Relaxed structures: Hf2Zr2TiN5

Films of Hf2Zr2TiN5 with (110) faces were cut to different thicknesses. Each has the bulk's composition, and bare surfaces. The in-plane lattice was held at the bulk's, and all atoms relaxed.

Hf2Zr2TiN5 (I4mm), relaxed in r2SCAN:
{"group": "I4mm", "cell": {"a": 3.184, "c": 22.574}, "sites": [["Hf", "2a", 0, 0, 0.4045], ["Hf", "2a", 0, 0, 0.8], ["N", "2a", 0, 0, 0.097], ["N", "2a", 0, 0, 0.3029], ["N", "2a", 0, 0, 0.499], ["N", "2a", 0, 0, 0.6996], ["N", "2a", 0, 0, 0.9015], ["Ti", "2a", 0, 0, 0.0002], ["Zr", "2a", 0, 0, 0.1996], ["Zr", "2a", 0, 0, 0.5956]]}

Hf2Zr2TiN5 (I4mm), relaxed in PBEsol:
{"group": "I4mm", "cell": {"a": 3.166, "c": 22.392}, "sites": [["Hf", "2a", 0, 0, 0.404], ["Hf", "2a", 0, 0, 0.8004], ["N", "2a", 0, 0, 0.0966], ["N", "2a", 0, 0, 0.3022], ["N", "2a", 0, 0, 0.4992], ["N", "2a", 0, 0, 0.6999], ["N", "2a", 0, 0, 0.9021], ["Ti", "2a", 0, 0, 0.0001], ["Zr", "2a", 0, 0, 0.1992], ["Zr", "2a", 0, 0, 0.5962]]}

The (110) surface of Hf2Zr2TiN5 (I4mm), 4.5 Å film, relaxed in r2SCAN:
20
Lattice="11.5102 0.0051 0 -0.8828 4.4156 0 0 0 15.2384" pbc="T T F"
N 8.95 1.789 6.419
N 6.161 3.528 6.423
N 0.025 0.005 6.471
Hf 2.12 0.424 6.539
N 4.39 0.878 6.543
Zr 6.72 1.343 6.549
Hf 3.999 3.096 6.543
Zr 8.479 3.991 6.549
N 1.731 2.642 6.569
Ti 11.003 2.2 6.672
Ti 10.561 4.407 8.566
N 2.173 0.434 8.669
Hf 4.441 0.888 8.696
Zr 8.92 1.783 8.689
Hf 1.679 2.632 8.7
N 3.949 3.086 8.696
Zr 6.279 3.551 8.69
N 6.602 1.32 8.815
N -0.416 2.213 8.768
N 8.508 3.997 8.819

The (110) surface of Hf2Zr2TiN5 (I4mm), 4.5 Å film, relaxed in PBEsol:
20
Lattice="11.4177 0 0 -0.8776 4.3898 0 0 0 15.2384" pbc="T T F"
N 6.125 3.507 6.439
N 0.019 0.004 6.485
N 4.358 0.871 6.513
N 8.872 1.774 6.462
N 1.708 2.624 6.535
Hf 2.12 0.424 6.558
Zr 6.635 1.326 6.555
Hf 3.951 3.072 6.556
Zr 8.406 3.963 6.557
Ti 10.945 2.188 6.679
Ti 10.506 4.383 8.559
N 2.147 0.429 8.704
Hf 4.39 0.878 8.682
Zr 8.845 1.768 8.682
Hf 1.681 2.619 8.681
N 3.92 3.066 8.726
Zr 6.196 3.521 8.683
N 6.564 1.312 8.799
N -0.42 2.199 8.753
N 8.434 3.969 8.776

The (110) surface of Hf2Zr2TiN5 (I4mm), 6.7 Å film, relaxed in r2SCAN:
30
Lattice="11.5102 0.0051 0 -0.8828 4.4156 0 0 0 17.4767" pbc="T T F"
N 6.173 3.53 6.347
N 4.368 0.873 6.399
N 8.948 1.789 6.392
N 1.732 2.642 6.439
N 0.029 0.006 6.494
Hf 2.134 0.427 6.619
Zr 6.65 1.329 6.577
Hf 3.97 3.09 6.607
Zr 8.505 3.996 6.588
Ti -0.44 2.208 6.745
Ti 0.006 0.001 8.738
N 2.188 0.437 8.738
Hf 4.456 0.891 8.738
N 6.662 1.332 8.738
Zr 8.89 1.777 8.738
N -0.437 2.209 8.738
Hf 1.703 2.636 8.738
N 3.921 3.08 8.738
Zr 6.196 3.535 8.738
N 8.479 3.991 8.738
Ti -0.44 2.208 10.732
Hf 2.134 0.427 10.858
Zr 6.65 1.329 10.899
Hf 3.97 3.09 10.869
Zr 8.505 3.996 10.889
N 0.029 0.006 10.983
N 1.732 2.642 11.038
N 4.368 0.873 11.078
N 8.948 1.789 11.085
N 6.173 3.53 11.13

The (110) surface of Hf2Zr2TiN5 (I4mm), 6.7 Å film, relaxed in PBEsol:
30
Lattice="11.4177 0 0 -0.8776 4.3898 0 0 0 17.4767" pbc="T T F"
N 4.347 0.869 6.405
N 8.877 1.775 6.406
N 1.703 2.623 6.441
N 6.127 3.508 6.366
N 0.024 0.005 6.513
Hf 2.124 0.425 6.631
Zr 6.6 1.32 6.589
Hf 3.934 3.069 6.615
Zr 8.425 3.967 6.601
Ti -0.437 2.195 6.754
Ti 0 0 8.738
N 2.155 0.431 8.738
Hf 4.402 0.88 8.738
N 6.595 1.319 8.738
Zr 8.814 1.762 8.738
N -0.433 2.196 8.738
Hf 1.703 2.623 8.738
N 3.91 3.064 8.738
Zr 6.158 3.514 8.738
N 8.413 3.965 8.738
Ti -0.437 2.195 10.723
Hf 2.124 0.425 10.846
Zr 6.6 1.32 10.888
Hf 3.934 3.069 10.862
Zr 8.425 3.967 10.875
N 0.024 0.005 10.964
N 1.703 2.623 11.036
N 4.347 0.869 11.072
N 8.877 1.775 11.071
N 6.127 3.508 11.111

The (110) surface of Hf2Zr2TiN5 (I4mm), 9.0 Å film, relaxed in r2SCAN:
40
Lattice="11.5102 0.0051 0 -0.8828 4.4156 0 0 0 19.7151" pbc="T T F"
N 8.942 1.788 6.4
N 6.174 3.53 6.356
N 4.37 0.874 6.458
Zr 6.69 1.337 6.522
N 1.734 2.643 6.483
N 0.025 0.005 6.566
Hf 2.117 0.423 6.61
Hf 3.972 3.09 6.584
Zr 8.503 3.996 6.55
Ti 11.043 2.208 6.747
N 2.183 0.437 8.674
N 6.659 1.331 8.671
Zr 8.906 1.781 8.738
N 3.921 3.08 8.674
Zr 6.198 3.535 8.741
N 8.488 3.993 8.68
Hf 4.465 0.893 8.785
N -0.43 2.21 8.753
Hf 1.698 2.636 8.781
Ti 10.617 4.419 8.853
Hf 2.14 0.428 10.934
Ti 11.058 2.211 10.862
Hf 4.024 3.1 10.93
N 0.011 0.002 10.962
N 4.363 0.872 11.041
Zr 6.64 1.327 10.974
N 8.929 1.785 11.035
N 1.742 2.644 11.041
N 6.218 3.539 11.044
Zr 8.465 3.988 10.977
Ti 10.601 4.415 12.968
Hf 4.413 0.882 13.131
N -0.416 2.213 13.149
Hf 1.675 2.631 13.105
N 2.175 0.435 13.232
Zr 8.944 1.788 13.165
Zr 6.248 3.545 13.193
N 3.928 3.081 13.257
N 8.5 3.995 13.316
N 6.615 1.323 13.359

The (110) surface of Hf2Zr2TiN5 (I4mm), 9.0 Å film, relaxed in PBEsol:
40
Lattice="11.4177 0 0 -0.8776 4.3898 0 0 0 19.7151" pbc="T T F"
N 8.875 1.774 6.425
N 6.13 3.508 6.38
N 4.343 0.868 6.462
Zr 6.63 1.325 6.549
N 1.705 2.624 6.491
N 0.02 0.004 6.592
Hf 2.11 0.422 6.628
Hf 3.937 3.07 6.598
Zr 8.423 3.966 6.577
Ti 10.959 2.191 6.769
N 2.154 0.431 8.693
N 6.596 1.319 8.693
Zr 8.827 1.765 8.748
N 3.908 3.064 8.692
Zr 6.156 3.513 8.743
N 8.419 3.966 8.698
Hf 4.414 0.882 8.78
N -0.43 2.197 8.77
Hf 1.694 2.621 8.783
Ti 10.53 4.388 8.837
N 0.009 0.002 10.945
Hf 2.133 0.426 10.932
Ti 10.969 2.193 10.878
Hf 3.975 3.077 10.936
N 4.346 0.869 11.023
Zr 6.595 1.318 10.972
N 8.858 1.771 11.017
N 1.715 2.626 11.022
N 6.157 3.514 11.022
Zr 8.388 3.96 10.967
Ti 10.52 4.386 12.946
Hf 4.376 0.875 13.117
Zr 8.861 1.772 13.138
N -0.419 2.199 13.123
Hf 1.671 2.617 13.087
N 2.144 0.429 13.224
Zr 6.191 3.52 13.166
N 6.569 1.313 13.335
N 3.905 3.063 13.253
N 8.436 3.969 13.29
